Relaxed structures: Hg3Te2Br2

In Hg3Te2Br2, one Te atom in 8 was replaced by S, Sb or Bi. All runs used one cell of 28 atoms, in which the atoms and the lattice relaxed.

Hg3Te2Br2 (I213), relaxed in PBEsol (VASP):
{"group": "I2_13", "cell": {"a": 9.618}, "sites": [["Br", "8a", 0.0095, 0.0095, 0.0095], ["Hg", "12b", 0, 0.25, 0.3145], ["Te", "8a", 0.2235, 0.2765, 0.7235]]}

S substituting for Te in Hg3Te2Br2 (I213), 1 in 8, relaxed in PBEsol (VASP):
{"group": "R3", "cell": {"a": 13.503, "c": 16.695}, "sites": [["Br", "3a", 0, 0, 0.0062], ["Br", "3a", 0, 0, 0.508], ["Br", "9b", 0.1577, 0.8229, 0.8303], ["Br", "9b", 0.1621, 0.8173, 0.3318], ["Hg", "9b", 0.0256, 0.7976, 0.9756], ["Hg", "9b", 0.0264, 0.7936, 0.4752], ["Hg", "9b", 0.0688, 0.19, 0.19], ["Hg", "9b", 0.078, 0.1793, 0.6891], ["S", "3a", 0, 0, 0.7627], ["Te", "3a", 0, 0, 0.279], ["Te", "9b", 0.1456, 0.3455, 0.5802], ["Te", "9b", 0.1487, 0.3518, 0.0758]]}

Sb substituting for Te in Hg3Te2Br2 (I213), 1 in 8, spin-polarized, relaxed in PBEsol (VASP):
{"group": "R3", "cell": {"a": 13.798, "c": 16.505}, "sites": [["Br", "3a", 0, 0, 0.5109], ["Br", "3a", 0, 0, 0.961], ["Br", "9b", 0.1585, 0.817, 0.3319], ["Br", "9b", 0.1688, 0.8112, 0.8327], ["Hg", "9b", 0.0215, 0.8004, 0.4764], ["Hg", "9b", 0.0268, 0.7819, 0.9712], ["Hg", "9b", 0.082, 0.1945, 0.6988], ["Hg", "9b", 0.0894, 0.1925, 0.1936], ["Sb", "3a", 0, 0, 0.78], ["Te", "3a", 0, 0, 0.2787], ["Te", "9b", 0.1484, 0.3475, 0.0761], ["Te", "9b", 0.1518, 0.3474, 0.5758]]}

Bi substituting for Te in Hg3Te2Br2 (I213), 1 in 8, spin-polarized, relaxed in PBEsol (VASP):
{"group": "R3", "cell": {"a": 13.823, "c": 16.485}, "sites": [["Bi", "3a", 0, 0, 0.7825], ["Br", "3a", 0, 0, 0.5154], ["Br", "3a", 0, 0, 0.9636], ["Br", "9b", 0.1583, 0.8154, 0.3307], ["Br", "9b", 0.1708, 0.8109, 0.8332], ["Hg", "9b", 0.0203, 0.8002, 0.4778], ["Hg", "9b", 0.0261, 0.7802, 0.9716], ["Hg", "9b", 0.078, 0.2002, 0.6979], ["Hg", "9b", 0.0901, 0.1928, 0.194], ["Te", "3a", 0, 0, 0.2787], ["Te", "9b", 0.1489, 0.3476, 0.076], ["Te", "9b", 0.1541, 0.3518, 0.5722]]}
